Relaxed structures: Ca2IrZnC

Hydrostatic pressure was applied to Ca2IrZnC. The atoms and the lattice relaxed at each pressure.

Ca2IrZnC (P4/mmm), unstable to distortion according to a learned potential, relaxed in r2SCAN (VASP):
{"group": "P4/mmm", "cell": {"a": 5.098, "c": 3.845}, "sites": [["C", "1b", 0, 0, 0.5], ["Ca", "2e", 0, 0.5, 0.5], ["Ir", "1a", 0, 0, 0], ["Zn", "1c", 0.5, 0.5, 0]]}

Ca2IrZnC (P4/mmm), unstable to distortion according to a learned potential, relaxed in PBEsol (VASP):
{"group": "P4/mmm", "cell": {"a": 5.026, "c": 3.84}, "sites": [["C", "1b", 0, 0, 0.5], ["Ca", "2e", 0, 0.5, 0.5], ["Ir", "1a", 0, 0, 0], ["Zn", "1c", 0.5, 0.5, 0]]}

Ca2IrZnC (P4/mmm), at 5 GPa, relaxed in r2SCAN (VASP):
{"group": "P4/mmm", "cell": {"a": 4.959, "c": 3.817}, "sites": [["C", "1b", 0, 0, 0.5], ["Ca", "2e", 0, 0.5, 0.5], ["Ir", "1a", 0, 0, 0], ["Zn", "1c", 0.5, 0.5, 0]]}

Ca2IrZnC (P4/mmm), at 5 GPa, relaxed in PBEsol (VASP):
{"group": "P4/mmm", "cell": {"a": 4.889, "c": 3.814}, "sites": [["C", "1b", 0, 0, 0.5], ["Ca", "2e", 0, 0.5, 0.5], ["Ir", "1a", 0, 0, 0], ["Zn", "1c", 0.5, 0.5, 0]]}

Ca2IrZnC (P4/mmm), at 10 GPa, relaxed in r2SCAN (VASP):
{"group": "P4/mmm", "cell": {"a": 4.85, "c": 3.794}, "sites": [["C", "1b", 0, 0, 0.5], ["Ca", "2e", 0, 0.5, 0.5], ["Ir", "1a", 0, 0, 0], ["Zn", "1c", 0.5, 0.5, 0]]}

Ca2IrZnC (P4/mmm), at 10 GPa, relaxed in PBEsol (VASP):
{"group": "P4/mmm", "cell": {"a": 4.783, "c": 3.792}, "sites": [["C", "1b", 0, 0, 0.5], ["Ca", "2e", 0, 0.5, 0.5], ["Ir", "1a", 0, 0, 0], ["Zn", "1c", 0.5, 0.5, 0]]}

Ca2IrZnC (P4/mmm), at 15 GPa, relaxed in r2SCAN (VASP):
{"group": "P4/mmm", "cell": {"a": 4.763, "c": 3.774}, "sites": [["C", "1b", 0, 0, 0.5], ["Ca", "2e", 0, 0.5, 0.5], ["Ir", "1a", 0, 0, 0], ["Zn", "1c", 0.5, 0.5, 0]]}

Ca2IrZnC (P4/mmm), at 15 GPa, relaxed in PBEsol (VASP):
{"group": "P4/mmm", "cell": {"a": 4.696, "c": 3.772}, "sites": [["C", "1b", 0, 0, 0.5], ["Ca", "2e", 0, 0.5, 0.5], ["Ir", "1a", 0, 0, 0], ["Zn", "1c", 0.5, 0.5, 0]]}

Ca2IrZnC (P4/mmm), at 20 GPa, relaxed in r2SCAN (VASP):
{"group": "P4/mmm", "cell": {"a": 4.688, "c": 3.757}, "sites": [["C", "1b", 0, 0, 0.5], ["Ca", "2e", 0, 0.5, 0.5], ["Ir", "1a", 0, 0, 0], ["Zn", "1c", 0.5, 0.5, 0]]}

Ca2IrZnC (P4/mmm), at 20 GPa, relaxed in PBEsol (VASP):
{"group": "P4/mmm", "cell": {"a": 4.623, "c": 3.755}, "sites": [["C", "1b", 0, 0, 0.5], ["Ca", "2e", 0, 0.5, 0.5], ["Ir", "1a", 0, 0, 0], ["Zn", "1c", 0.5, 0.5, 0]]}
